Sc2Si3N4O3 (P-421m)

This crystal was modelled from La2Si3N4O3 (P-421m; itself made from Y2Si3N4O3 by substitution) by replacing La by Sc.

PBE: plane-wave DFT, gave the structure
PBE0: hybrid DFT, at the PBE geometry
MACE-MPA-0: machine-learned potential, relaxed for itself

Computing times, on virtual CPUs of a shared Intel Xeon (Granite Rapids) server
Method | k-points | One run
PBE | 3×3×4 | 61 s on 1 CPU
PBE0 | 2×2×2 | 1.8 min on 2 CPUs
MACE-MPA-0 | n/a | under 1 s on 1 CPU
One run is the wall time to compute the 24-atom cell from scratch, at fixed geometry with those k-points, plus any analysis of its bands, orbitals and charges, which differs between methods.

A machine-learned potential finds that this structure, once disturbed, distorts and gains at least 10 meV per atom.

The crystal is tetragonal, P-421m (No. 113), with a = 7.501 Å, c = 4.772 Å. Its sites are N 8f (0.160, 0.090, 0.218); O 4e (0.129, 0.629, 0.283), 2c (1/2, 0, 0.206); Si 4e (0.354, 0.146, 0.060), 2a (0, 0, 0); Sc 4e (0.167, 0.333, 0.470).

At 0 K, PBE finds it unstable, with imaginary vibration at the zone centre (down to 111i cm⁻¹).

Property | Method and value
Band gap (eV) | PBE gives 2.37, PBE0 gives 4.39
Formation energy (eV/atom) | PBE gives −1.904, MACE-MPA-0 gives −2.037
Volume per atom (Å³) | PBE gives 11.19, MACE-MPA-0 gives 11.41
Harmonic-mean electron mass (m_e) | PBE gives 1.148
Harmonic-mean hole mass (m_e) | PBE gives 1.90
Highest TO phonon at Γ (cm⁻¹) | PBE gives 1059, MACE-MPA-0 gives 1055

In PBE the gap is indirect; the valence edge is mainly N p; the conduction edge is mainly Sc d.